Relaxed structures: PdNi2Ag3In9

In PdNi2Ag3In9, one Ag atom in 9 (site 3 of 3) was replaced by Mg or Zn. All runs used one cell of 45 atoms, in which the atoms and the lattice relaxed.

PdNi2Ag3In9 (P3m1), relaxed in r2SCAN (our DFT code):
{"group": "P3m1", "cell": {"a": 4.612, "c": 16.584}, "sites": [["Ag", "1b", "1/3", "2/3", 0.6145], ["Ag", "1c", "2/3", "1/3", 0.054], ["Ag", "1c", "2/3", "1/3", 0.7169], ["In", "1a", 0, 0, 0.3396], ["In", "1a", 0, 0, 0.6658], ["In", "1a", 0, 0, 0.984], ["In", "1b", "1/3", "2/3", 0.1192], ["In", "1b", "1/3", "2/3", 0.4443], ["In", "1b", "1/3", "2/3", 0.7969], ["In", "1c", "2/3", "1/3", 0.2224], ["In", "1c", "2/3", "1/3", 0.5365], ["In", "1c", "2/3", "1/3", 0.8862], ["Ni", "1b", "1/3", "2/3", 0.957], ["Ni", "1c", "2/3", "1/3", 0.38], ["Pd", "1b", "1/3", "2/3", 0.2828]]}

PdNi2Ag3In9 (P3m1), relaxed in PBEsol (our DFT code):
{"group": "P3m1", "cell": {"a": 4.581, "c": 16.474}, "sites": [["Ag", "1b", "1/3", "2/3", 0.6153], ["Ag", "1c", "2/3", "1/3", 0.0531], ["Ag", "1c", "2/3", "1/3", 0.7161], ["In", "1a", 0, 0, 0.3394], ["In", "1a", 0, 0, 0.6662], ["In", "1a", 0, 0, 0.9845], ["In", "1b", "1/3", "2/3", 0.1193], ["In", "1b", "1/3", "2/3", 0.4451], ["In", "1b", "1/3", "2/3", 0.7965], ["In", "1c", "2/3", "1/3", 0.2218], ["In", "1c", "2/3", "1/3", 0.5368], ["In", "1c", "2/3", "1/3", 0.8855], ["Ni", "1b", "1/3", "2/3", 0.9573], ["Ni", "1c", "2/3", "1/3", 0.3795], ["Pd", "1b", "1/3", "2/3", 0.2835]]}

PdNi2Ag3In9 (P3m1), relaxed in BEEF-vdW (VASP):
{"group": "P3m1", "cell": {"a": 4.737, "c": 17.048}, "sites": [["Ag", "1b", "1/3", "2/3", 0.6139], ["Ag", "1c", "2/3", "1/3", 0.0545], ["Ag", "1c", "2/3", "1/3", 0.7164], ["In", "1a", 0, 0, 0.3392], ["In", "1a", 0, 0, 0.6665], ["In", "1a", 0, 0, 0.9836], ["In", "1b", "1/3", "2/3", 0.1198], ["In", "1b", "1/3", "2/3", 0.4433], ["In", "1b", "1/3", "2/3", 0.7975], ["In", "1c", "2/3", "1/3", 0.2227], ["In", "1c", "2/3", "1/3", 0.5355], ["In", "1c", "2/3", "1/3", 0.8866], ["Ni", "1b", "1/3", "2/3", 0.9584], ["Ni", "1c", "2/3", "1/3", 0.3791], ["Pd", "1b", "1/3", "2/3", 0.2828]]}

PdNi2Ag3In9 (P3m1), relaxed in HSE06 (our DFT code):
{"group": "P3m1", "cell": {"a": 4.625, "c": 16.595}, "sites": [["Ag", "1b", "1/3", "2/3", 0.6157], ["Ag", "1c", "2/3", "1/3", 0.0532], ["Ag", "1c", "2/3", "1/3", 0.7159], ["In", "1a", 0, 0, 0.339], ["In", "1a", 0, 0, 0.6655], ["In", "1a", 0, 0, 0.9838], ["In", "1b", "1/3", "2/3", 0.1196], ["In", "1b", "1/3", "2/3", 0.4443], ["In", "1b", "1/3", "2/3", 0.7979], ["In", "1c", "2/3", "1/3", 0.2227], ["In", "1c", "2/3", "1/3", 0.5358], ["In", "1c", "2/3", "1/3", 0.8857], ["Ni", "1b", "1/3", "2/3", 0.9577], ["Ni", "1c", "2/3", "1/3", 0.3797], ["Pd", "1b", "1/3", "2/3", 0.2834]]}

Mg substituting for Ag (site 3 of 3) in PdNi2Ag3In9 (P3m1), 1 in 9, relaxed in r2SCAN (our DFT code):
{"group": "P31m", "cell": {"a": 8.009, "c": 16.596}, "sites": [["Ag", "1a", 0, 0, 0.2865], ["Ag", "2b", "1/3", "2/3", 0.2829], ["Ag", "2b", "1/3", "2/3", 0.9451], ["Ag", "3c", 0, 0.6668, 0.3852], ["In", "1a", 0, 0, 0.1189], ["In", "1a", 0, 0, 0.464], ["In", "1a", 0, 0, 0.7784], ["In", "2b", "1/3", "2/3", 0.114], ["In", "2b", "1/3", "2/3", 0.4632], ["In", "2b", "1/3", "2/3", 0.7768], ["In", "3c", 0, 0.3328, 0.66], ["In", "3c", 0, 0.3342, 0.3345], ["In", "3c", 0, 0.3421, 0.0181], ["In", "3c", 0, 0.6635, 0.8793], ["In", "3c", 0, 0.6655, 0.2027], ["In", "3c", 0, 0.6661, 0.5552], ["Mg", "1a", 0, 0, 0.9525], ["Ni", "1a", 0, 0, 0.6201], ["Ni", "2b", "1/3", "2/3", 0.6197], ["Ni", "3c", 0, 0.6796, 0.041], ["Pd", "3c", 0, 0.6661, 0.7159]]}

Mg substituting for Ag (site 3 of 3) in PdNi2Ag3In9 (P3m1), 1 in 9, relaxed in PBEsol (our DFT code):
{"group": "P31m", "cell": {"a": 7.958, "c": 16.483}, "sites": [["Ag", "1a", 0, 0, 0.7134], ["Ag", "2b", "1/3", "2/3", 0.0536], ["Ag", "2b", "1/3", "2/3", 0.7161], ["Ag", "3c", 0, 0.3335, 0.6157], ["In", "1a", 0, 0, 0.2216], ["In", "1a", 0, 0, 0.5366], ["In", "1a", 0, 0, 0.8811], ["In", "2b", "1/3", "2/3", 0.2225], ["In", "2b", "1/3", "2/3", 0.537], ["In", "2b", "1/3", "2/3", 0.885], ["In", "3c", 0, 0.3337, 0.4457], ["In", "3c", 0, 0.3343, 0.7968], ["In", "3c", 0, 0.3376, 0.1208], ["In", "3c", 0, 0.658, 0.9817], ["In", "3c", 0, 0.6661, 0.666], ["In", "3c", 0, 0.6671, 0.3398], ["Mg", "1a", 0, 0, 0.0481], ["Ni", "1a", 0, 0, 0.3799], ["Ni", "2b", "1/3", "2/3", 0.3798], ["Ni", "3c", 0, 0.3209, 0.9591], ["Pd", "3c", 0, 0.3339, 0.2847]]}

Mg substituting for Ag (site 3 of 3) in PdNi2Ag3In9 (P3m1), 1 in 9, relaxed in BEEF-vdW (VASP):
{"group": "P31m", "cell": {"a": 8.223, "c": 17.045}, "sites": [["Ag", "1a", 0, 0, 0.7131], ["Ag", "2b", "1/3", "2/3", 0.0555], ["Ag", "2b", "1/3", "2/3", 0.7163], ["Ag", "3c", 0, 0.333, 0.6141], ["In", "1a", 0, 0, 0.2217], ["In", "1a", 0, 0, 0.5349], ["In", "1a", 0, 0, 0.8812], ["In", "2b", "1/3", "2/3", 0.2235], ["In", "2b", "1/3", "2/3", 0.5359], ["In", "2b", "1/3", "2/3", 0.8862], ["In", "3c", 0, 0.3338, 0.4438], ["In", "3c", 0, 0.3346, 0.7979], ["In", "3c", 0, 0.3348, 0.1211], ["In", "3c", 0, 0.6579, 0.982], ["In", "3c", 0, 0.6658, 0.6666], ["In", "3c", 0, 0.6673, 0.3396], ["Mg", "1a", 0, 0, 0.0474], ["Ni", "1a", 0, 0, 0.3788], ["Ni", "2b", "1/3", "2/3", 0.3795], ["Ni", "3c", 0, 0.3192, 0.9611], ["Pd", "3c", 0, 0.334, 0.2837]]}

Mg substituting for Ag (site 3 of 3) in PdNi2Ag3In9 (P3m1), 1 in 9, relaxed in HSE06 (our DFT code):
{"group": "P31m", "cell": {"a": 8.034, "c": 16.602}, "sites": [["Ag", "1a", 0, 0, 0.713], ["Ag", "2b", "1/3", "2/3", 0.0538], ["Ag", "2b", "1/3", "2/3", 0.7158], ["Ag", "3c", 0, 0.3336, 0.6162], ["In", "1a", 0, 0, 0.2223], ["In", "1a", 0, 0, 0.5356], ["In", "1a", 0, 0, 0.8815], ["In", "2b", "1/3", "2/3", 0.2233], ["In", "2b", "1/3", "2/3", 0.5359], ["In", "2b", "1/3", "2/3", 0.8852], ["In", "3c", 0, 0.3336, 0.4449], ["In", "3c", 0, 0.3342, 0.7984], ["In", "3c", 0, 0.3369, 0.1211], ["In", "3c", 0, 0.6581, 0.9813], ["In", "3c", 0, 0.6662, 0.6652], ["In", "3c", 0, 0.667, 0.3393], ["Mg", "1a", 0, 0, 0.0481], ["Ni", "1a", 0, 0, 0.38], ["Ni", "2b", "1/3", "2/3", 0.3798], ["Ni", "3c", 0, 0.3193, 0.9597], ["Pd", "3c", 0, 0.3336, 0.2846]]}

Zn substituting for Ag (site 3 of 3) in PdNi2Ag3In9 (P3m1), 1 in 9, relaxed in r2SCAN (our DFT code):
{"group": "P31m", "cell": {"a": 7.992, "c": 16.543}, "sites": [["Ag", "1a", 0, 0, 0.7169], ["Ag", "2b", "1/3", "2/3", 0.0544], ["Ag", "2b", "1/3", "2/3", 0.717], ["Ag", "3c", 0, 0.3337, 0.6145], ["In", "1a", 0, 0, 0.2203], ["In", "1a", 0, 0, 0.5366], ["In", "1a", 0, 0, 0.8867], ["In", "2b", "1/3", "2/3", 0.2222], ["In", "2b", "1/3", "2/3", 0.5364], ["In", "2b", "1/3", "2/3", 0.8862], ["In", "3c", 0, 0.331, 0.1188], ["In", "3c", 0, 0.3326, 0.7975], ["In", "3c", 0, 0.3327, 0.444], ["In", "3c", 0, 0.6635, 0.9849], ["In", "3c", 0, 0.6657, 0.3393], ["In", "3c", 0, 0.6668, 0.6658], ["Ni", "1a", 0, 0, 0.3797], ["Ni", "2b", "1/3", "2/3", 0.3794], ["Ni", "3c", 0, 0.3238, 0.9585], ["Pd", "3c", 0, 0.3307, 0.2822], ["Zn", "1a", 0, 0, 0.052]]}

Zn substituting for Ag (site 3 of 3) in PdNi2Ag3In9 (P3m1), 1 in 9, relaxed in PBEsol (our DFT code):
{"group": "P31m", "cell": {"a": 7.942, "c": 16.426}, "sites": [["Ag", "1a", 0, 0, 0.2838], ["Ag", "2b", "1/3", "2/3", 0.2839], ["Ag", "2b", "1/3", "2/3", 0.9468], ["Ag", "3c", 0, 0.6662, 0.3845], ["In", "1a", 0, 0, 0.1138], ["In", "1a", 0, 0, 0.4629], ["In", "1a", 0, 0, 0.7801], ["In", "2b", "1/3", "2/3", 0.1147], ["In", "2b", "1/3", "2/3", 0.4634], ["In", "2b", "1/3", "2/3", 0.7785], ["In", "3c", 0, 0.3331, 0.3335], ["In", "3c", 0, 0.3343, 0.6608], ["In", "3c", 0, 0.3365, 0.015], ["In", "3c", 0, 0.6673, 0.5551], ["In", "3c", 0, 0.6674, 0.2029], ["In", "3c", 0, 0.6684, 0.881], ["Ni", "1a", 0, 0, 0.6206], ["Ni", "2b", "1/3", "2/3", 0.621], ["Ni", "3c", 0, 0.6756, 0.0414], ["Pd", "3c", 0, 0.669, 0.717], ["Zn", "1a", 0, 0, 0.9482]]}

Zn substituting for Ag (site 3 of 3) in PdNi2Ag3In9 (P3m1), 1 in 9, relaxed in BEEF-vdW (VASP):
{"group": "P31m", "cell": {"a": 8.21, "c": 17.006}, "sites": [["Ag", "1a", 0, 0, 0.2833], ["Ag", "2b", "1/3", "2/3", 0.2839], ["Ag", "2b", "1/3", "2/3", 0.9454], ["Ag", "3c", 0, 0.6663, 0.3862], ["In", "1a", 0, 0, 0.1125], ["In", "1a", 0, 0, 0.4638], ["In", "1a", 0, 0, 0.7782], ["In", "2b", "1/3", "2/3", 0.114], ["In", "2b", "1/3", "2/3", 0.4647], ["In", "2b", "1/3", "2/3", 0.7775], ["In", "3c", 0, 0.3331, 0.3331], ["In", "3c", 0, 0.3344, 0.6607], ["In", "3c", 0, 0.3361, 0.0162], ["In", "3c", 0, 0.6675, 0.2021], ["In", "3c", 0, 0.6676, 0.557], ["In", "3c", 0, 0.6685, 0.8806], ["Ni", "1a", 0, 0, 0.6204], ["Ni", "2b", "1/3", "2/3", 0.6214], ["Ni", "3c", 0, 0.6751, 0.0402], ["Pd", "3c", 0, 0.669, 0.718], ["Zn", "1a", 0, 0, 0.946]]}

Zn substituting for Ag (site 3 of 3) in PdNi2Ag3In9 (P3m1), 1 in 9, relaxed in HSE06 (our DFT code):
{"group": "P31m", "cell": {"a": 8.019, "c": 16.55}, "sites": [["Ag", "1a", 0, 0, 0.7157], ["Ag", "2b", "1/3", "2/3", 0.0535], ["Ag", "2b", "1/3", "2/3", 0.7159], ["Ag", "3c", 0, 0.3337, 0.6159], ["In", "1a", 0, 0, 0.2208], ["In", "1a", 0, 0, 0.536], ["In", "1a", 0, 0, 0.8862], ["In", "2b", "1/3", "2/3", 0.2223], ["In", "2b", "1/3", "2/3", 0.5356], ["In", "2b", "1/3", "2/3", 0.8856], ["In", "3c", 0, 0.3319, 0.1194], ["In", "3c", 0, 0.3325, 0.7986], ["In", "3c", 0, 0.3325, 0.4441], ["In", "3c", 0, 0.6631, 0.9845], ["In", "3c", 0, 0.6657, 0.3386], ["In", "3c", 0, 0.6669, 0.6656], ["Ni", "1a", 0, 0, 0.3796], ["Ni", "2b", "1/3", "2/3", 0.379], ["Ni", "3c", 0, 0.323, 0.9592], ["Pd", "3c", 0, 0.3309, 0.2829], ["Zn", "1a", 0, 0, 0.0518]]}
